Relaxed structures: Sc4In3AlN8

One point defect at a time was put into Sc4In3AlN8: Sc vacancy (site 2 of 4); In vacancy (site 1 of 3). The perfect cell has 48 atoms. Its lattice was held, and the atoms relaxed.

Sc4In3AlN8 (R3m), relaxed in r2SCAN+D3(BJ):
{"group": "R3m", "cell": {"a": 3.187, "c": 61.822}, "sites": [["Al", "3a", 0, 0, 0.1255], ["In", "3a", 0, 0, 0.0001], ["In", "3a", 0, 0, 0.2486], ["In", "3a", 0, 0, 0.3776], ["N", "3a", 0, 0, 0.0664], ["N", "3a", 0, 0, 0.1853], ["N", "3a", 0, 0, 0.3113], ["N", "3a", 0, 0, 0.4408], ["N", "3a", 0, 0, 0.5598], ["N", "3a", 0, 0, 0.6888], ["N", "3a", 0, 0, 0.8102], ["N", "3a", 0, 0, 0.9374], ["Sc", "3a", 0, 0, 0.4977], ["Sc", "3a", 0, 0, 0.6244], ["Sc", "3a", 0, 0, 0.7533], ["Sc", "3a", 0, 0, 0.8729]]}

A neutral Sc vacancy (site 2 of 4) in Sc4In3AlN8 (R3m), 48-atom cell, spin-polarized, relaxed in r2SCAN:
47
Lattice="-4.7983 -2.7703 0 4.7983 -2.7703 0 1.5994 0.9234 20.6858" pbc="T T T"
N -3.201 -1.848 1.352
N 0 -1.844 1.352
N 3.201 -1.848 1.352
Sc 0 -3.678 2.627
Sc -1.614 -0.932 2.627
Sc 1.613 -0.932 2.627
N -1.599 -2.77 3.838
N 1.599 -2.77 3.838
N 0 0 3.897
In -3.238 -1.869 5.287
In 3.238 -1.87 5.286
In 0 -1.802 5.286
N -0.001 -3.578 6.555
N -1.699 -0.981 6.554
N 1.699 -0.982 6.555
Sc -1.599 -2.77 7.96
Sc 1.6 -2.77 7.96
N 0 -1.991 9.287
N -3.074 -1.775 9.286
N 3.074 -1.775 9.287
Sc 0 -3.743 10.429
Sc -1.556 -0.899 10.43
Sc 1.556 -0.899 10.429
N -1.599 -2.77 11.846
N 1.6 -2.77 11.846
N 0 0 11.814
Al 0 -1.868 12.863
Al -3.18 -1.836 12.864
Al 3.181 -1.836 12.863
N 0 -3.695 14.041
N -1.599 -0.923 14.041
N 1.598 -0.923 14.041
Sc -1.6 -2.77 15.293
Sc 1.599 -2.77 15.293
Sc 0 0 15.28
N -3.199 -1.847 16.569
N 0 -1.847 16.569
N 3.199 -1.847 16.569
In 0 -3.694 17.927
In -1.599 -0.923 17.927
In 1.599 -0.923 17.927
N -1.599 -2.77 19.303
N 1.6 -2.77 19.303
N 0 0 19.304
In -3.199 -1.847 20.672
In 0 -1.847 20.67
In 3.199 -1.847 20.67

A neutral Sc vacancy (site 2 of 4) in Sc4In3AlN8 (R3m), 48-atom cell, spin-polarized, relaxed in PBEsol (doubtful):
47
Lattice="-4.7827 -2.7613 0 4.7827 -2.7613 0 1.5942 0.9204 20.5741" pbc="T T T"
In -1.594 -2.761 0.002
In 1.594 -2.761 0.002
In 0 0 0.001
N -3.19 -1.842 1.36
N 0.001 -1.838 1.359
N 3.191 -1.842 1.359
Sc 0 -3.668 2.636
Sc -1.605 -0.927 2.636
Sc 1.606 -0.927 2.636
N -1.594 -2.761 3.809
N 1.594 -2.761 3.809
N 0 0 3.872
In -3.229 -1.865 5.29
In 3.23 -1.865 5.29
In 0 -1.793 5.29
N 0 -3.567 6.541
N -1.694 -0.978 6.54
N 1.694 -0.978 6.541
Sc -1.594 -2.761 7.888
Sc 1.595 -2.761 7.888
N 0 -1.981 9.235
N -3.066 -1.77 9.235
N 3.067 -1.771 9.235
Sc 0 -3.733 10.362
Sc -1.55 -0.895 10.362
Sc 1.55 -0.895 10.362
N -0.001 0 11.734
N -1.595 -2.762 11.762
N 1.594 -2.761 11.762
Al 0 -1.862 12.787
Al -3.17 -1.83 12.787
Al 3.17 -1.83 12.787
N 0 -3.684 13.958
N -1.593 -0.92 13.958
N 1.593 -0.92 13.958
Sc -1.594 -2.761 15.203
Sc 1.594 -2.761 15.203
Sc 0 0 15.191
N -3.189 -1.841 16.458
N 0 -1.841 16.457
N 3.188 -1.841 16.457
In 0 -3.683 17.825
In -1.594 -0.92 17.825
In 1.593 -0.92 17.825
N -1.594 -2.761 19.198
N 1.594 -2.761 19.198
N 0 0 19.198

A neutral Sc vacancy (site 2 of 4) in Sc4In3AlN8 (R3m), 48-atom cell, spin-polarized, relaxed in r2SCAN+D3(BJ):
47
Lattice="-4.7805 -2.76 0 4.7805 -2.76 0 1.5935 0.92 20.6072" pbc="T T T"
N -3.189 -1.841 1.348
N 0 -1.837 1.348
N 3.189 -1.841 1.348
Sc 0 -3.665 2.619
Sc -1.606 -0.927 2.619
Sc 1.606 -0.927 2.619
N -1.593 -2.76 3.829
N 1.594 -2.76 3.829
N 0 0 3.881
In -3.226 -1.862 5.271
In 3.225 -1.862 5.27
In 0 -1.796 5.27
N -0.001 -3.571 6.536
N -1.687 -0.974 6.536
N 1.687 -0.975 6.536
Sc -1.593 -2.76 7.927
Sc 1.594 -2.76 7.927
N 0 -1.979 9.249
N -3.066 -1.77 9.249
N 3.067 -1.77 9.249
Sc 0 -3.73 10.39
Sc -1.551 -0.895 10.39
Sc 1.55 -0.895 10.39
N -1.593 -2.76 11.797
N 1.594 -2.76 11.797
N 0 0 11.77
Al 0 -1.86 12.814
Al -3.17 -1.83 12.814
Al 3.17 -1.83 12.814
N 0 -3.681 13.983
N -1.593 -0.92 13.984
N 1.592 -0.92 13.983
Sc -1.594 -2.76 15.232
Sc 1.593 -2.76 15.232
Sc 0 0 15.221
N -3.187 -1.84 16.504
N 0 -1.84 16.504
N 3.187 -1.84 16.504
In 0 -3.681 17.857
In -1.593 -0.92 17.857
In 1.593 -0.92 17.857
N -1.593 -2.76 19.23
N 1.594 -2.76 19.23
N 0 0 19.23
In -3.187 -1.84 20.593
In 0 -1.84 20.592
In 3.187 -1.84 20.592

A neutral In vacancy (site 1 of 3) in Sc4In3AlN8 (R3m), 48-atom cell, spin-polarized, relaxed in r2SCAN:
47
Lattice="-4.7983 -2.7703 0 4.7983 -2.7703 0 1.5994 0.9234 20.6858" pbc="T T T"
In -1.599 -2.77 0.054
In 1.599 -2.77 0.054
N 0 -1.935 1.439
N -3.123 -1.803 1.439
N 3.122 -1.803 1.439
Sc 0 -3.74 2.552
Sc -1.56 -0.9 2.552
Sc 1.559 -0.901 2.552
N -1.6 -2.77 3.923
N 1.599 -2.77 3.923
N 0 0 3.924
In 0 -1.853 5.24
In -3.194 -1.844 5.24
In 3.193 -1.844 5.24
N 0 -3.695 6.661
N -1.598 -0.923 6.661
N 1.598 -0.923 6.661
Sc -1.599 -2.77 7.877
Sc 1.599 -2.77 7.877
Sc 0 0 7.875
N -3.199 -1.847 9.204
N 0 -1.847 9.204
N 3.198 -1.847 9.204
Sc 0.001 -3.694 10.478
Sc -1.6 -0.924 10.478
Sc 1.599 -0.923 10.478
N -1.598 -2.771 11.778
N 1.599 -2.769 11.778
N -0.002 -0.001 11.778
Al -3.199 -1.847 12.899
Al 0 -1.847 12.888
Al 3.199 -1.847 12.888
N 0.003 -3.695 14.002
N -1.602 -0.925 14.002
N 1.6 -0.92 14.002
Sc -1.581 -2.781 15.31
Sc 1.6 -2.749 15.31
Sc -0.018 -0.01 15.31
N 0 -1.847 16.514
N 3.199 -1.847 16.514
N -3.199 -1.847 16.598
In 0.038 -3.715 17.965
In -1.637 -0.945 17.964
In 1.6 -0.88 17.965
N -1.465 -2.847 19.246
N 1.6 -2.616 19.246
N -0.133 -0.077 19.246

A neutral In vacancy (site 1 of 3) in Sc4In3AlN8 (R3m), 48-atom cell, spin-polarized, relaxed in PBEsol (doubtful):
47
Lattice="-4.7827 -2.7613 0 4.7827 -2.7613 0 1.5942 0.9204 20.5741" pbc="T T T"
In -1.594 -2.761 0.043
In 1.594 -2.761 0.043
N -0.001 -1.917 1.447
N -3.123 -1.803 1.447
N 3.122 -1.803 1.447
Sc 0 -3.726 2.542
Sc -1.556 -0.898 2.542
Sc 1.555 -0.898 2.542
N -1.595 -2.761 3.889
N 1.594 -2.761 3.889
N 0 0 3.895
In -3.183 -1.838 5.216
In 0 -1.847 5.216
In 3.183 -1.838 5.216
N 0 -3.683 6.632
N -1.593 -0.92 6.632
N 1.593 -0.92 6.632
Sc -1.594 -2.761 7.842
Sc 1.594 -2.761 7.842
Sc 0 0 7.839
N -3.188 -1.841 9.149
N 0 -1.841 9.149
N 3.188 -1.841 9.149
Sc 0 -3.682 10.425
Sc -1.595 -0.921 10.425
Sc 1.594 -0.92 10.425
N -1.594 -2.762 11.698
N 1.594 -2.761 11.698
N -0.001 0 11.698
Al -3.188 -1.841 12.83
Al 0 -1.841 12.824
Al 3.188 -1.841 12.824
N 0.002 -3.683 13.92
N -1.596 -0.922 13.92
N 1.594 -0.918 13.92
Sc -1.578 -2.77 15.235
Sc 1.594 -2.743 15.235
Sc -0.015 -0.009 15.234
N 0 -1.841 16.404
N 3.189 -1.841 16.404
N -3.188 -1.841 16.482
In 0.04 -3.704 17.881
In -1.633 -0.943 17.881
In 1.595 -0.875 17.881
N -1.472 -2.832 19.144
N 1.595 -2.62 19.144
N -0.122 -0.07 19.144

A neutral In vacancy (site 1 of 3) in Sc4In3AlN8 (R3m), 48-atom cell, spin-polarized, relaxed in r2SCAN+D3(BJ):
47
Lattice="-4.7805 -2.76 0 4.7805 -2.76 0 1.5935 0.92 20.6072" pbc="T T T"
In -1.594 -2.76 0.054
In 1.593 -2.76 0.054
N 0 -1.923 1.43
N -3.116 -1.799 1.429
N 3.115 -1.799 1.43
Sc 0 -3.726 2.544
Sc -1.554 -0.897 2.544
Sc 1.554 -0.897 2.544
N -1.594 -2.76 3.905
N 1.593 -2.76 3.905
N 0 0 3.909
In -3.182 -1.837 5.221
In 0 -1.846 5.221
In 3.181 -1.837 5.221
N 0 -3.681 6.636
N -1.592 -0.919 6.636
N 1.592 -0.919 6.636
Sc -1.594 -2.76 7.849
Sc 1.593 -2.76 7.849
Sc 0 0 7.846
N -3.187 -1.84 9.17
N 0 -1.84 9.169
N 3.187 -1.84 9.169
Sc 0.001 -3.681 10.44
Sc -1.594 -0.92 10.44
Sc 1.593 -0.919 10.44
N -1.592 -2.761 11.734
N 1.593 -2.759 11.734
N -0.001 -0.001 11.734
Al -3.187 -1.84 12.848
Al 0 -1.84 12.838
Al 3.187 -1.84 12.838
N 0.003 -3.682 13.948
N -1.596 -0.922 13.948
N 1.594 -0.917 13.948
Sc -1.577 -2.769 15.249
Sc 1.594 -2.741 15.249
Sc -0.016 -0.009 15.249
N -3.187 -1.84 16.53
N 0 -1.84 16.454
N 3.187 -1.84 16.454
In 0.037 -3.701 17.895
In -1.63 -0.941 17.895
In 1.594 -0.877 17.895
N -1.465 -2.834 19.176
N 1.594 -2.612 19.176
N -0.128 -0.074 19.176
